Relaxed structures: Hg2MgSeTe2

Films of Hg2MgSeTe2 with (100) faces were cut to different thicknesses. Each has the bulk's composition, and bare surfaces. Indices refer to the conventional cell of the ordered crystal (I-4m2). The in-plane lattice was held at the bulk's, and all atoms relaxed.

The (100) surface of Hg2MgSeTe2 (I-4m2), 4.6 Å film, relaxed in PBE (GPAW):
12
Lattice="4.5977 0 0 0 19.2528 0 0 0 15.3012" pbc="T T F"
Te 0 1.237 6.027
Te 0 7.952 6.125
Se 0 14.16 6.671
Hg 2.299 6.671 7.103
Mg 2.299 0.23 7.192
Hg 2.299 13.068 7.575
Hg 0 3.442 7.726
Mg 0 9.856 8.11
Hg 0 16.298 8.198
Se 2.299 4.534 8.63
Te 2.299 17.578 9.176
Te 2.299 10.863 9.274

The (100) surface of Hg2MgSeTe2 (I-4m2), 6.9 Å film, relaxed in PBE (GPAW):
18
Lattice="4.5977 0 0 0 19.2528 0 0 0 17.6025" pbc="T T F"
Te 0 1.662 6.209
Te 0 7.936 6.334
Se 0 14.449 6.434
Mg 2.299 0.324 6.895
Hg 2.299 13.202 6.993
Hg 2.299 6.537 7.079
Hg 0 2.86 8.801
Se 2.299 4.49 8.801
Mg 0 9.314 8.801
Te 2.299 11.007 8.801
Hg 0 15.768 8.801
Te 2.299 17.551 8.801
Hg 2.299 6.537 10.523
Hg 2.299 13.202 10.609
Mg 2.299 0.324 10.707
Se 0 14.449 11.169
Te 0 7.936 11.269
Te 0 1.662 11.394

The (100) surface of Hg2MgSeTe2 (I-4m2), 9.2 Å film, relaxed in PBE (GPAW):
24
Lattice="4.5977 0 0 0 19.2528 0 0 0 19.9037" pbc="T T F"
Te 0 1.672 6.247
Te 0 7.791 6.233
Se 0 14.454 6.349
Hg 2.299 13.253 7.031
Mg 2.299 0.449 7.157
Hg 2.299 6.547 7.231
Mg 0 9.437 8.48
Hg 0 15.907 8.587
Hg 0 3.116 8.664
Te 2.299 11.056 8.78
Se 2.299 4.615 9.048
Te 2.299 17.594 8.958
Te 0 7.968 10.945
Se 0 14.241 10.856
Te 0 1.43 11.123
Hg 2.299 12.742 11.239
Hg 2.299 6.28 11.316
Mg 2.299 19.063 11.424
Mg 0 10.075 12.747
Hg 0 16.174 12.673
Hg 0 3.627 12.872
Se 2.299 4.827 13.555
Te 2.299 11.299 13.657
Te 2.299 17.417 13.671
